Relaxed structures: RuPdSi4

Films of RuPdSi4 with (11-20) faces were cut to different thicknesses. Each has the bulk's composition, and bare surfaces. Indices refer to the conventional cell of the ordered crystal (R-3m). On the cubic axes of the simpler crystal in which Ru and Pd aren't told apart, (11-20) is of the type {110}. The in-plane lattice was held at the bulk's, and all atoms relaxed.

RuPdSi4 (R-3m), relaxed in PBE (GPAW):
{"group": "R-3m", "cell": {"a": 4.047, "c": 20.003}, "sites": [["Pd", "3a", 0, 0, 0], ["Ru", "3b", 0, 0, 0.5], ["Si", "6c", 0, 0, 0.1276], ["Si", "6c", 0, 0, 0.3783]]}

The (11-20) surface of RuPdSi4 (R-3m), 4.0 Å film, relaxed in PBE (GPAW):
12
Lattice="7.0635 0.0013 0 -2.3202 6.6149 0 0 0 15.0211" pbc="T T F"
Pd -1.16 3.307 6.312
Ru 3.532 0.001 6.51
Si 6.015 0.738 6.544
Si -1.272 5.878 6.544
Si 3.626 2.422 6.741
Si 1.118 4.194 6.741
Si 2.278 0.886 8.28
Si 2.466 5.73 8.28
Si -0.112 2.571 8.478
Ru 2.372 3.308 8.511
Si 4.855 4.045 8.478
Pd 0 0 8.709

The (11-20) surface of RuPdSi4 (R-3m), 6.1 Å film, relaxed in PBE (GPAW):
18
Lattice="7.0635 0.0013 0 -2.3202 6.6149 0 0 0 17.0422" pbc="T T F"
Ru 3.532 0.001 6.507
Si 5.878 0.744 6.453
Pd -1.16 3.307 6.54
Si -1.135 5.872 6.453
Si 3.61 2.374 6.692
Si 1.133 4.242 6.692
Pd 0 0 8.521
Si 2.423 0.762 8.521
Si 0.044 2.442 8.521
Ru 2.372 3.308 8.521
Si 4.699 4.174 8.521
Si 2.321 5.854 8.521
Si 3.61 2.374 10.35
Si 1.133 4.242 10.35
Ru 3.532 0.001 10.535
Pd -1.16 3.307 10.503
Si 5.878 0.744 10.589
Si -1.135 5.872 10.589

The (11-20) surface of RuPdSi4 (R-3m), 8.1 Å film, relaxed in PBE (GPAW):
24
Lattice="7.0635 0.0013 0 -2.3202 6.6149 0 0 0 19.0632" pbc="T T F"
Pd -1.16 3.307 6.355
Ru 3.532 0.001 6.539
Si 5.959 0.703 6.538
Si -1.216 5.913 6.538
Si 3.646 2.359 6.653
Si 1.097 4.257 6.653
Si 0.06 2.444 8.356
Ru 2.372 3.308 8.407
Si 4.683 4.172 8.356
Si 2.441 0.812 8.527
Si 2.302 5.804 8.527
Pd 0 0 8.745
Pd -1.16 3.307 10.318
Si 3.462 2.497 10.536
Si 1.281 4.119 10.536
Ru 3.532 0.001 10.656
Si 5.843 0.865 10.708
Si -1.1 5.751 10.708
Si 2.257 0.949 12.41
Si 2.486 5.667 12.41
Si -0.056 2.605 12.525
Ru 2.372 3.308 12.524
Si 4.799 4.011 12.525
Pd 0 0 12.708
